Relaxed structures: CsRbSnI6

Biaxial strain was applied to CsRbSnI6 in the (111) plane. Positive strain is tensile. The atoms and the rest of the lattice relaxed, so that the only stress is the imposed one.

CsRbSnI6 (F-43m), -1.5% biaxial strain in the (111) plane, relaxed in PBEsol:
{"group": "R3m", "cell": {"a": 8.013, "c": 20.107}, "sites": [["Cs", "3a", 0, 0, 0.7509], ["I", "9b", 0.0025, 0.5012, 0.2506], ["I", "9b", 0.1679, 0.3359, 0.0826], ["Rb", "3a", 0, 0, 0.2493], ["Sn", "3a", 0, 0, 0]]}

CsRbSnI6 (F-43m), -0.75% biaxial strain in the (111) plane, relaxed in PBEsol:
{"group": "R3m", "cell": {"a": 8.074, "c": 20.015}, "sites": [["Cs", "3a", 0, 0, 0.7505], ["I", "9b", 0.0008, 0.5004, 0.2504], ["I", "9b", 0.1671, 0.3342, 0.0829], ["Rb", "3a", 0, 0, 0.2496], ["Sn", "3a", 0, 0, 0]]}

CsRbSnI6 (F-43m), +0.75% biaxial strain in the (111) plane, relaxed in PBEsol:
{"group": "R3m", "cell": {"a": 8.196, "c": 19.839}, "sites": [["Cs", "3a", 0, 0, 0.7495], ["I", "9b", 0.0028, 0.5014, 0.75], ["I", "9b", 0.1681, 0.3361, 0.5834], ["Rb", "3a", 0, 0, 0.2503], ["Sn", "3a", 0, 0, 0]]}

CsRbSnI6 (F-43m), +1.5% biaxial strain in the (111) plane, relaxed in PBEsol:
{"group": "R3m", "cell": {"a": 8.257, "c": 19.753}, "sites": [["Cs", "3a", 0, 0, 0.749], ["I", "9b", 0.0048, 0.5024, 0.7503], ["I", "9b", 0.169, 0.3381, 0.5831], ["Rb", "3a", 0, 0, 0.2506], ["Sn", "3a", 0, 0, 0]]}

CsRbSnI6 (F-43m), +1.5% biaxial strain in the (111) plane, other dimensions held, relaxed in PBEsol:
{"group": "R3m", "cell": {"a": 8.257, "c": 19.926}, "sites": [["Cs", "3a", 0, 0, 0.7494], ["I", "9b", 0.0048, 0.5024, 0.7498], ["I", "9b", 0.1691, 0.3381, 0.5837], ["Rb", "3a", 0, 0, 0.2502], ["Sn", "3a", 0, 0, 0]]}
